Relaxed structures: TiCu2Al

In TiCu2Al, one Ti atom in 8 was replaced by V, Mn or Ta. All runs used one cell of 32 atoms, in which the atoms and the lattice relaxed.

V substituting for Ti in TiCu2Al (Fm-3m), 1 in 8, spin-polarized, relaxed in r2SCAN:
{"group": "Fm-3m", "cell": {"a": 11.951}, "sites": [["Al", "8c", 0.25, 0.25, 0.25], ["Al", "24e", 0, 0, 0.2485], ["Cu", "32f", 0.1252, 0.1252, 0.3748], ["Cu", "32f", 0.1258, 0.1258, 0.1258], ["Ti", "4b", 0, 0, 0.5], ["Ti", "24d", 0, 0.25, 0.25], ["V", "4a", 0, 0, 0]]}

V substituting for Ti in TiCu2Al (Fm-3m), 1 in 8, spin-polarized, relaxed in PBEsol:
{"group": "Fm-3m", "cell": {"a": 11.894}, "sites": [["Al", "8c", 0.25, 0.25, 0.25], ["Al", "24e", 0, 0, 0.249], ["Cu", "32f", 0.1243, 0.1243, 0.1243], ["Cu", "32f", 0.125, 0.125, 0.375], ["Ti", "4b", 0, 0, 0.5], ["Ti", "24d", 0, 0.25, 0.25], ["V", "4a", 0, 0, 0]]}

Mn substituting for Ti in TiCu2Al (Fm-3m), 1 in 8, spin-polarized, relaxed in r2SCAN:
{"group": "Fm-3m", "cell": {"a": 11.952}, "sites": [["Al", "8c", 0.25, 0.25, 0.25], ["Al", "24e", 0, 0, 0.2493], ["Cu", "32f", 0.1245, 0.1245, 0.1245], ["Cu", "32f", 0.1254, 0.1254, 0.3746], ["Mn", "4a", 0, 0, 0], ["Ti", "4b", 0, 0, 0.5], ["Ti", "24d", 0, 0.25, 0.25]]}

Mn substituting for Ti in TiCu2Al (Fm-3m), 1 in 8, spin-polarized, relaxed in PBEsol:
{"group": "Fm-3m", "cell": {"a": 11.895}, "sites": [["Al", "8c", 0.25, 0.25, 0.25], ["Al", "24e", 0, 0, 0.249], ["Cu", "32f", 0.124, 0.124, 0.124], ["Cu", "32f", 0.1253, 0.1253, 0.3747], ["Mn", "4a", 0, 0, 0], ["Ti", "4b", 0, 0, 0.5], ["Ti", "24d", 0, 0.25, 0.25]]}

Ta substituting for Ti in TiCu2Al (Fm-3m), 1 in 8, relaxed in r2SCAN:
{"group": "Fm-3m", "cell": {"a": 11.979}, "sites": [["Al", "8c", 0.25, 0.25, 0.25], ["Al", "24e", 0, 0, 0.2502], ["Cu", "32f", 0.125, 0.125, 0.375], ["Cu", "32f", 0.1264, 0.1264, 0.1264], ["Ta", "4a", 0, 0, 0], ["Ti", "4b", 0, 0, 0.5], ["Ti", "24d", 0, 0.25, 0.25]]}

Ta substituting for Ti in TiCu2Al (Fm-3m), 1 in 8, relaxed in PBEsol:
{"group": "Fm-3m", "cell": {"a": 11.934}, "sites": [["Al", "8c", 0.25, 0.25, 0.25], ["Al", "24e", 0, 0, 0.2503], ["Cu", "32f", 0.125, 0.125, 0.375], ["Cu", "32f", 0.1264, 0.1264, 0.1264], ["Ta", "4a", 0, 0, 0], ["Ti", "4b", 0, 0, 0.5], ["Ti", "24d", 0, 0.25, 0.25]]}
